ScCu2AlO4 (C2/m)

ScCu2AlO4 was built from ScCu2InO4 (C2/m; itself made from CuInO2 by substitution) by replacing In by Al.

How was it computed?
VASP relaxed the cell in PBEsol, with PBE PAW potentials (O, Al, Sc_sv, Cu), a 520 eV cutoff, Gaussian smearing of 0.02 eV. A copy was also relaxed with the machine-learned potential SevenNet-l3i5+D3(BJ).

Computing times, on virtual CPUs of a shared server
Method | k-points | One run
PBEsol (VASP) | 8×8×5 | 2.6 min on 2 CPUs
SevenNet-l3i5+D3(BJ) | n/a | under 1 s on 1 CPU
One run is the wall time to compute the 8-atom cell from scratch, at fixed geometry with those k-points, plus any analysis of its bands, orbitals and charges, which differs between methods.

Where are the atoms?
data_ScCu2AlO4
_symmetry_space_group_name_H-M 'C2/m'
_symmetry_Int_Tables_number 12
_cell_length_a 11.411
_cell_length_b 3.025
_cell_length_c 5.293
_cell_angle_alpha 90
_cell_angle_beta 98.68
_cell_angle_gamma 90
loop_
_atom_site_label
_atom_site_fract_x
_atom_site_fract_y
_atom_site_fract_z
O1 0.0878 0 0.2216
O2 0.413 0 0.3259
Sc1 0 0.5 0
Cu1 0.2504 0 0.2748
Al1 0 0 0.5

Sc has 6 O at 2.08 to 2.12 Å; Al has 6 O at 1.90 to 1.96 Å.

What is known of its stability?
At 0 K, SevenNet-l3i5+D3(BJ) finds no imaginary vibration in a supercell of 64 atoms.

What does the calculation predict?
Property | PBEsol | SevenNet-l3i5+D3(BJ)
Band gap (eV) | 2.01 | n/a
Formation energy (eV/atom) | −2.247 | −2.194
Volume per atom (Å³) | 11.29 | 11.35
Bulk modulus (GPa) | n/a | 156
Harmonic-mean electron mass (m_e) | 0.655 | n/a

In PBEsol the gap is nearly direct; the valence edge is mainly Cu d.